Relaxed structures: NaPrTiO4

Films of NaPrTiO4 with (100) faces were cut to different thicknesses. Each has the bulk's composition, and bare surfaces. The in-plane lattice was held at the bulk's, and all atoms relaxed.

NaPrTiO4 (P4/nmm), spin-polarized, relaxed in PBEsol:
{"group": "P4/nmm", "origin": 2, "cell": {"a": 3.711, "c": 12.905}, "sites": [["Na", "2c", 0.25, 0.25, 0.917], ["O", "2c", 0.25, 0.25, 0.0947], ["O", "2c", 0.25, 0.25, 0.4331], ["O", "4f", 0.25, 0.75, 0.2682], ["Pr", "2c", 0.25, 0.25, 0.6062], ["Ti", "2c", 0.25, 0.25, 0.2302]]}

NaPrTiO4 (P4/nmm), spin-polarized, relaxed in r2SCAN:
{"group": "P4/nmm", "origin": 2, "cell": {"a": 3.718, "c": 13.075}, "sites": [["Na", "2c", 0.25, 0.25, 0.9178], ["O", "2c", 0.25, 0.25, 0.0926], ["O", "2c", 0.25, 0.25, 0.4301], ["O", "4f", 0.25, 0.75, 0.264], ["Pr", "2c", 0.25, 0.25, 0.6086], ["Ti", "2c", 0.25, 0.25, 0.2262]]}

The (100) surface of NaPrTiO4 (P4/nmm), 3.7 Å film, spin-polarized, relaxed in PBEsol:
14
Lattice="3.711 0 0 0 12.9045 0 0 0 14.8554" pbc="T T F"
O 0 9.892 5.353
Ti 1.856 10.34 5.836
O 1.856 6.657 6.382
O 1.856 11.961 6.435
Pr 0 7.836 6.888
Na 1.856 1.219 7.008
O 1.856 9.373 7.361
O 0 3.532 7.494
Na 0 11.685 7.847
Pr 1.856 5.068 7.968
O 0 0.944 8.42
O 0 6.248 8.474
Ti 0 2.564 9.019
O 1.856 3.013 9.503

The (100) surface of NaPrTiO4 (P4/nmm), 3.7 Å film, spin-polarized, relaxed in r2SCAN:
14
Lattice="3.718 0 0 0 13.0746 0 0 0 14.8554" pbc="T T F"
O 0 10.07 5.355
Ti 1.859 10.52 5.845
O 1.859 6.772 6.375
O 1.859 12.145 6.427
Pr 0 7.948 6.913
Na 1.859 1.227 7.004
O 1.859 9.57 7.365
O 0 3.505 7.49
Pr 1.859 5.127 7.943
Na 0 11.847 7.851
O 0 0.93 8.429
O 0 6.302 8.481
Ti 0 2.554 9.01
O 1.859 3.004 9.5

The (100) surface of NaPrTiO4 (P4/nmm), 7.4 Å film, spin-polarized, relaxed in PBEsol:
28
Lattice="3.711 0 0 0 12.9045 0 0 0 18.5663" pbc="T T F"
O 0 9.477 6.233
O 0 3.626 6.463
Ti 1.856 9.959 6.544
O 1.856 11.678 6.624
Na 1.856 0.987 6.726
Pr 1.856 5.06 6.811
O 1.856 7.221 6.937
O 0 1.213 8.17
Pr 0 7.829 8.217
Ti 0 2.973 8.265
O 1.856 9.586 8.331
Na 0 11.771 8.285
O 1.856 3.403 8.433
O 0 5.516 8.396
O 0 9.502 10.133
O 0 3.319 10.236
O 1.856 7.389 10.17
Na 1.856 1.133 10.281
Pr 1.856 5.076 10.35
Ti 1.856 9.932 10.302
O 1.856 11.692 10.396
O 0 5.684 11.629
Pr 0 7.845 11.755
Na 0 11.918 11.84
O 0 1.227 11.942
Ti 0 2.946 12.023
O 1.856 9.279 12.103
O 1.856 3.427 12.333

The (100) surface of NaPrTiO4 (P4/nmm), 7.4 Å film, spin-polarized, relaxed in r2SCAN:
28
Lattice="3.718 0 0 0 13.0746 0 0 0 18.5663" pbc="T T F"
O 0 9.731 6.143
O 0 3.513 6.534
Ti 1.859 10.224 6.49
O 1.859 11.929 6.675
Na 1.859 1.082 6.788
Pr 1.859 5.051 6.84
O 1.859 7.239 6.855
Pr 0 7.921 8.097
O 1.859 9.69 8.229
O 0 1.216 8.316
Na 0 11.982 8.336
Ti 0 2.973 8.351
O 0 5.556 8.378
O 1.859 3.398 8.512
O 0 9.677 10.054
Na 1.859 1.093 10.231
O 1.859 7.518 10.188
Ti 1.859 10.102 10.215
O 0 3.385 10.338
O 1.859 11.859 10.251
Pr 1.859 5.154 10.469
O 0 5.835 11.711
Pr 0 8.024 11.727
Na 0 11.992 11.779
O 0 1.145 11.891
O 1.859 9.562 12.032
Ti 0 2.851 12.076
O 1.859 3.344 12.423

The (100) surface of NaPrTiO4 (P4/nmm), 9.3 Å film, spin-polarized, relaxed in PBEsol:
35
Lattice="3.711 0 0 0 12.9045 0 0 0 20.4217" pbc="T T F"
O 0 9.423 6.227
O 0 3.735 6.45
Ti 1.856 9.901 6.521
O 1.856 11.621 6.574
Na 1.856 0.939 6.692
Pr 1.856 5.086 6.766
O 1.856 7.22 7.022
O 0 1.229 8.079
Ti 0 2.983 8.272
Pr 0 7.827 8.347
O 1.856 9.578 8.328
Na 0 11.799 8.27
O 1.856 3.421 8.365
O 0 5.505 8.525
Na 1.856 1.205 10.211
O 0 3.199 10.211
Pr 1.856 5.084 10.211
O 1.856 7.345 10.211
O 0 9.509 10.211
Ti 1.856 10.015 10.211
O 1.856 11.763 10.211
O 0 5.505 11.897
O 1.856 3.421 12.057
Pr 0 7.827 12.075
O 1.856 9.578 12.094
Ti 0 2.983 12.15
Na 0 11.799 12.152
O 0 1.229 12.343
O 1.856 7.22 13.4
Na 1.856 0.939 13.73
Pr 1.856 5.086 13.656
O 1.856 11.621 13.847
Ti 1.856 9.901 13.901
O 0 3.735 13.972
O 0 9.423 14.195
